Relaxed structures: LuB2

In LuB2, a fraction x of the Lu atoms was replaced by Zr. Every composition used one cell of 9 atoms with 3 of these sites, and the atoms and the lattice relaxed.

Lu2ZrB6 (R-3m), relaxed in PBE (ABINIT):
{"group": "R-3m", "cell": {"a": 5.557, "c": 10.909}, "sites": [["B", "18g", 0, 0.3348, 0.5], ["Lu", "6c", 0, 0, 0.3327], ["Zr", "3a", 0, 0, 0]]}
